Relaxed structures: Sn2GeSi

In Sn2GeSi, every Ge atom was replaced by C or Pb. Each began in the structure of Sn2GeSi, and the atoms and the lattice relaxed within its symmetry.

Sn2GeSi (R3m), relaxed in LAK (VASP):
{"group": "R3m", "cell": {"a": 4.351, "c": 21.765}, "sites": [["Ge", "3a", 0, 0, 0.1197], ["Si", "3a", 0, 0, 0.7536], ["Sn", "3a", 0, 0, 0.244], ["Sn", "3a", 0, 0, 0.6327]]}

Sn2GeSi (R3m), relaxed in RPBE (SIESTA):
{"group": "R3m", "cell": {"a": 4.389, "c": 21.901}, "sites": [["Ge", "3a", 0, 0, 0.1191], ["Si", "3a", 0, 0, 0.7539], ["Sn", "3a", 0, 0, 0.244], ["Sn", "3a", 0, 0, 0.6329]]}

Sn2PbSi (R3m), relaxed in LDA (GPAW):
{"group": "R3m", "cell": {"a": 4.447, "c": 21.816}, "sites": [["Pb", "3a", 0, 0, 0.8804], ["Si", "3a", 0, 0, 0.2514], ["Sn", "3a", 0, 0, 0.3691], ["Sn", "3a", 0, 0, 0.749]]}

Sn2PbSi (R3m), relaxed in LAK (VASP):
{"group": "R3m", "cell": {"a": 4.623, "c": 22.697}, "sites": [["Pb", "3a", 0, 0, 0.8806], ["Si", "3a", 0, 0, 0.2523], ["Sn", "3a", 0, 0, 0.3686], ["Sn", "3a", 0, 0, 0.7484]]}

Sn2PbSi (R3m), relaxed in RPBE (SIESTA):
{"group": "R3m", "cell": {"a": 4.641, "c": 22.797}, "sites": [["Pb", "3a", 0, 0, 0.8807], ["Si", "3a", 0, 0, 0.2522], ["Sn", "3a", 0, 0, 0.3686], ["Sn", "3a", 0, 0, 0.7485]]}

Sn2PbSi (R3m), held on the lattice of Sn2GeSi, relaxed in LDA (GPAW):
{"group": "R3m", "cell": {"a": 4.208, "c": 21.1}, "sites": [["Pb", "3a", 0, 0, 0.8802], ["Si", "3a", 0, 0, 0.251], ["Sn", "3a", 0, 0, 0.368], ["Sn", "3a", 0, 0, 0.7508]]}

Sn2PbSi (R3m), held on the lattice of Sn2GeSi, relaxed in LAK (VASP):
{"group": "R3m", "cell": {"a": 4.35, "c": 21.759}, "sites": [["Pb", "3a", 0, 0, 0.8805], ["Si", "3a", 0, 0, 0.2514], ["Sn", "3a", 0, 0, 0.3679], ["Sn", "3a", 0, 0, 0.7503]]}

Sn2PbSi (R3m), held on the lattice of Sn2GeSi, relaxed in RPBE (SIESTA):
{"group": "R3m", "cell": {"a": 4.389, "c": 21.9}, "sites": [["Pb", "3a", 0, 0, 0.1195], ["Si", "3a", 0, 0, 0.7487], ["Sn", "3a", 0, 0, 0.2498], ["Sn", "3a", 0, 0, 0.632]]}
